Computed properties of V2MoRu (P4/mmm)

V2MoRu was built from Nb2MoRu (P4/mmm) by replacing Nb by V.

Structure relaxed by r2SCAN in the program VASP. Also run on that structure: RPA@r2SCAN (VASP). Relaxed separately: PBEsol (Quantum ESPRESSO).

Computing times, on virtual CPUs of a shared Intel Xeon server
Method | k-points | One run
r2SCAN (VASP) | 8×8×11 | not given
PBEsol (Quantum ESPRESSO) | 8×8×11 | 1.7 min on 2 CPUs
LAK (VASP) | 8×8×11 | not given
RPA@r2SCAN (VASP) | n/a | not given
One run is the wall time to compute the 4-atom cell from scratch, at fixed geometry with those k-points, plus any analysis of its bands, orbitals and charges, which differs between methods. The RPA's time for a cell covers about twenty starts of its program, on the primitive cell and several k-meshes, which count as one run.

The RPA's numerical error is about 5 meV per atom in a crystal with a clear gap and 15 in one without, or at times three times that, so it doesn't resolve smaller differences. The thermal expansion is from quasi-harmonic theory to first order, for the perfect crystal. Against 74 measured crystals, r2SCAN's mean coefficient was typically 10% off, and one time in ten 30% or more. PBEsol's was no worse, at 9% and 21%. The phonons were computed in supercells, with k-meshes of their own and a smearing of 0.3 eV. The learned potential's expansion is only a rough guide: typically 10% off PBEsol's, and at times a third or more. A metal's electrons add a small part, which the learned potential leaves out. Against 8 measured crystals, r2SCAN and PBEsol were typically about a fifth too low across the c axis, and a tenth off along it. The c axis is each cell's own axis of highest symmetry.

The crystal is tetragonal (P4/mmm). Its primitive cell in POSCAR format:
V2MoRu
1.0
4.2796 0 0
0 4.2796 0
0 0 3.0182
V Mo Ru
2 1 1
Direct
0 0.5 0.5
0.5 0 0.5
0 0 0
0.5 0.5 0

At 0 K, r2SCAN finds no imaginary vibration at the zone centre.

Property | r2SCAN | PBEsol | RPA@r2SCAN
Formation energy (eV/atom) | −0.311 | −0.263 | −0.294
Volume per atom (Å³) | 13.82 | 13.49 | n/a
Mean linear thermal expansion coefficient at 300 K (10⁻⁶/K) | 6.08 | n/a | n/a
Thermal expansion coefficient across the c axis at 300 K (10⁻⁶/K) | 5.77 | n/a | n/a

It has no band gap in r2SCAN. VdW-DF2 in the program VASP disagrees on the volume per atom, giving 14.81 Å³.